Relaxed structures: GaAl3As2Sb2

In GaAl3As2Sb2, a fraction x of the Sb atoms was replaced by P. Every composition used one cell of 8 atoms with 2 of these sites, and the atoms and the lattice relaxed.

GaAl3As2Sb2 (Pm), relaxed in r2SCAN (VASP):
{"group": "Pm", "cell": {"a": 5.896, "b": 4.187, "c": 8.392, "beta": 90.05}, "sites": [["Al", "1a", 0.482, 0, 0.9869], ["Al", "1a", 0.5194, 0, 0.5153], ["Al", "1b", 0.982, 0.5, 0.7634], ["As", "1a", 0.7496, 0, 0.7603], ["As", "1b", 0.2499, 0.5, 0.9901], ["Ga", "1b", 0.018, 0.5, 0.235], ["Sb", "1a", 0.7505, 0, 0.2429], ["Sb", "1b", 0.2485, 0.5, 0.5061]]}

GaAl3As2Sb2 (Pm), relaxed in PBEsol (VASP):
{"group": "Pm", "cell": {"a": 5.885, "b": 4.185, "c": 8.381, "beta": 90.05}, "sites": [["Al", "1a", 0.4819, 0, 0.9873], ["Al", "1a", 0.5194, 0, 0.5152], ["Al", "1b", 0.9823, 0.5, 0.7631], ["As", "1a", 0.7501, 0, 0.7605], ["As", "1b", 0.25, 0.5, 0.9906], ["Ga", "1b", 0.0174, 0.5, 0.2348], ["Sb", "1a", 0.7508, 0, 0.243], ["Sb", "1b", 0.248, 0.5, 0.5054]]}

GaAl3As2Sb2 (Pm), relaxed in MS2 (VASP):
{"group": "Pm", "cell": {"a": 5.888, "b": 4.181, "c": 8.373, "beta": 90.07}, "sites": [["Al", "1a", 0.4819, 0, 0.9874], ["Al", "1a", 0.5196, 0, 0.5147], ["Al", "1b", 0.982, 0.5, 0.7633], ["As", "1a", 0.7495, 0, 0.7605], ["As", "1b", 0.2496, 0.5, 0.9907], ["Ga", "1b", 0.0174, 0.5, 0.2352], ["Sb", "1a", 0.7521, 0, 0.2429], ["Sb", "1b", 0.248, 0.5, 0.5054]]}

GaAl3As2SbP (Pm), relaxed in r2SCAN (VASP):
{"group": "Pm", "cell": {"a": 5.734, "b": 4.062, "c": 8.134, "beta": 90.11}, "sites": [["Al", "1a", 0.4954, 0, 0.0069], ["Al", "1a", 0.534, 0, 0.4918], ["Al", "1b", 0.9924, 0.5, 0.7649], ["As", "1a", 0.7478, 0, 0.7583], ["As", "1b", 0.2505, 0.5, 0.0035], ["Ga", "1b", 0.9809, 0.5, 0.2368], ["P", "1a", 0.7499, 0, 0.2407], ["Sb", "1b", 0.249, 0.5, 0.4971]]}

GaAl3As2SbP (Pm), relaxed in PBEsol (VASP):
{"group": "Pm", "cell": {"a": 5.726, "b": 4.059, "c": 8.133, "beta": 90.11}, "sites": [["Al", "1a", 0.4956, 0, 0.0073], ["Al", "1a", 0.5343, 0, 0.4913], ["Al", "1b", 0.9929, 0.5, 0.7647], ["As", "1a", 0.7474, 0, 0.7583], ["As", "1b", 0.2503, 0.5, 0.0044], ["Ga", "1b", 0.9799, 0.5, 0.2369], ["P", "1a", 0.7511, 0, 0.2406], ["Sb", "1b", 0.2485, 0.5, 0.4965]]}

GaAl3As2P2 (Pm), relaxed in r2SCAN (VASP):
{"group": "Pm", "cell": {"a": 5.56, "b": 3.94, "c": 7.883, "beta": 90.02}, "sites": [["Al", "1a", 0.4921, 0, 0.5066], ["Al", "1a", 0.5083, 0, 0.9931], ["Al", "1b", 0.0077, 0.5, 0.2565], ["As", "1a", 0.7491, 0, 0.2536], ["As", "1b", 0.2502, 0.5, 0.9966], ["Ga", "1b", 0.9923, 0.5, 0.7436], ["P", "1a", 0.7498, 0, 0.7462], ["P", "1b", 0.2505, 0.5, 0.5037]]}

GaAl3As2P2 (Pm), relaxed in PBEsol (VASP):
{"group": "Pm", "cell": {"a": 5.557, "b": 3.939, "c": 7.884, "beta": 90.02}, "sites": [["Al", "1a", 0.4916, 0, 0.5072], ["Al", "1a", 0.5089, 0, 0.9925], ["Al", "1b", 0.0083, 0.5, 0.2568], ["As", "1a", 0.7486, 0, 0.2539], ["As", "1b", 0.2496, 0.5, 0.9959], ["Ga", "1b", 0.9918, 0.5, 0.7433], ["P", "1a", 0.7511, 0, 0.7458], ["P", "1b", 0.2502, 0.5, 0.5046]]}

GaAl3As2P2 (Pm), relaxed in MS2 (VASP):
{"group": "Pm", "cell": {"a": 5.553, "b": 3.941, "c": 7.882, "beta": 90.02}, "sites": [["Al", "1a", 0.4917, 0, 0.5065], ["Al", "1a", 0.5093, 0, 0.993], ["Al", "1b", 0.0108, 0.5, 0.2569], ["As", "1a", 0.751, 0, 0.2538], ["As", "1b", 0.2502, 0.5, 0.9951], ["Ga", "1b", 0.9874, 0.5, 0.7436], ["P", "1a", 0.7492, 0, 0.7458], ["P", "1b", 0.2504, 0.5, 0.5053]]}
